Computed properties of Cd2Hg3Se3Te2 (R3m)

This crystal was derived from Cd2Zn3Se3Te2 (R3m; itself made from ZnSe by substitution) by replacing Zn by Hg.

The geometry is from PBEsol (VASP, 450 eV cutoff) under symmetry constraints. Values from the machine-learned potential MACE-MPA-0 follow a separate relaxation.

Computing times, on virtual CPUs of a shared server
Method | k-points | One run
PBEsol (VASP) | 7×7×7 | 3.7 min on 2 CPUs
TPSS (VASP) | 7×7×7 | 24 min on 8 CPUs
MACE-MPA-0 | n/a | under 1 s on 1 CPU
One run is the wall time to compute the 10-atom cell from scratch, at fixed geometry with those k-points, plus any analysis of its bands, orbitals and charges, which differs between methods.

Trigonal, R3m (No. 160, hexagonal axes), with a = 4.442 Å, c = 54.331 Å
Hg 3a (0, 0, 0.9951), 3a (0, 0, 0.8044), 3a (0, 0, 0.2020)
Se 3a (0, 0, 0.1529), 3a (0, 0, 0.5501), 3a (0, 0, 0.9463)
Cd 3a (0, 0, 0.3997), 3a (0, 0, 0.5988)
Te 3a (0, 0, 0.3482), 3a (0, 0, 0.7524)

Formation energy (eV/atom): PBEsol gives −0.280, MACE-MPA-0 gives −0.338
Volume per atom (Å³): PBEsol gives 30.95, MACE-MPA-0 gives 33.28
Bulk modulus (GPa): MACE-MPA-0 gives 37

It has no band gap in PBEsol.

At 0 K, MACE-MPA-0 finds no imaginary vibration in a supercell of 40 atoms.